Computed properties of Sr4Ca3Au2 (C2/m)

The starting structure is a calculated one from the Alexandria database (agm005619105).

Structure relaxed by r2SCAN in our DFT code. Also run on that structure: the hybrid HSE06 (our DFT code). Relaxed separately: PBEsol (our DFT code) and the machine-learned potential PET-MAD-S 1.6.

Computing times, on virtual CPUs of a shared Intel Xeon server
Method | k-points | One run
r2SCAN (our DFT code) | 8×8×4 | 2.6 min on 6 CPUs
r2SCAN (VASP) | 8×8×4 | not given
PBEsol (our DFT code) | 8×8×4 | 1.7 min on 2 CPUs
HSE06 (our DFT code) | 8×8×4 | 1.9 min on 16 CPUs
HISS (our DFT code) | 8×8×4 | 2.8 min on 16 CPUs
PET-MAD-S 1.6 | n/a | under 1 s on 1 CPU
One run is the wall time to compute the 9-atom cell from scratch, at fixed geometry with those k-points, plus any analysis of its bands, orbitals and charges, which differs between methods.

HSE06 tends to make a metal's bands too wide and its moments too large, so a GGA is often nearer to measurement. The density of states is a broadened average over interpolated bands, and can be 20% or more from the value at the Fermi level itself.

The crystal is monoclinic (C2/m). Its primitive cell in fractional coordinates:
a, b, c = 4.187, 9.517, 10.179 Å; α, β, γ = 114.15°, 90°, 77.29°
Ca 0 0 0
Ca 0.0723 0.8555 0.2998
Ca 0.9277 0.1445 0.7002
Sr 0.2292 0.5416 0.855
Sr 0.7708 0.4584 0.145
Sr 0.3705 0.2591 0.3915
Sr 0.6295 0.7409 0.6085
Au 0.3941 0.2119 0.9293
Au 0.6059 0.7881 0.0707

Property | r2SCAN | HSE06 | PBEsol | PET-MAD-S 1.6
Formation energy (eV/atom) | −0.398 | n/a | −0.365 | −0.392
Volume per atom (Å³) | 39.91 | n/a | 37.83 | 40.13
Bulk modulus (GPa) | n/a | n/a | 21 | 20
Density of states at E_F (states/eV per atom) | 0.91 | 0.76 | 0.96 | n/a
Shear modulus (GPa) | n/a | n/a | 8 | 8
Debye temperature from elasticity (K) | n/a | n/a | 135 | 142
Highest phonon at Γ (cm⁻¹) | n/a | n/a | 178 | 175

It has no band gap in r2SCAN. It has none in HSE06 or HISS either. r2SCAN+D4 in our DFT code has no result, as its dispersion term jumps near this geometry.

At 0 K, PBEsol finds no imaginary vibration at the zone centre.